Relaxed structures: MnFePd3Ni3

In MnFePd3Ni3, every Pd atom was replaced by Co or Pt. Each began in the structure of MnFePd3Ni3, and the atoms and the lattice relaxed within its symmetry.

MnFePd3Ni3 (P4mm), spin-polarized, relaxed in PBE (GPAW):
{"group": "P4mm", "cell": {"a": 3.777, "c": 7.358}, "sites": [["Fe", "1a", 0, 0, 0.4807], ["Mn", "1a", 0, 0, 0.0161], ["Ni", "1b", 0.5, 0.5, 0.0161], ["Ni", "2c", 0, 0.5, 0.2443], ["Pd", "1b", 0.5, 0.5, 0.4832], ["Pd", "2c", 0, 0.5, 0.7577]]}

MnFeCo3Ni3 (P4mm), spin-polarized, relaxed in PBE (GPAW):
{"group": "P4mm", "cell": {"a": 3.556, "c": 7.121}, "sites": [["Co", "1b", 0.5, 0.5, 0.4999], ["Co", "2c", 0, 0.5, 0.7458], ["Fe", "1a", 0, 0, 0.5012], ["Mn", "1a", 0, 0, 0.9996], ["Ni", "1b", 0.5, 0.5, 0.0008], ["Ni", "2c", 0, 0.5, 0.2534]]}

MnFeCo3Ni3 (P4mm), held on the lattice of MnFePd3Ni3, spin-polarized, relaxed in PBE (GPAW):
{"group": "P4mm", "cell": {"a": 3.777, "c": 7.359}, "sites": [["Co", "1b", 0.5, 0.5, 0.5015], ["Co", "2c", 0, 0.5, 0.7413], ["Fe", "1a", 0, 0, 0.5], ["Mn", "1a", 0, 0, 0.0015], ["Ni", "1b", 0.5, 0.5, 0.0001], ["Ni", "2c", 0, 0.5, 0.2571]]}
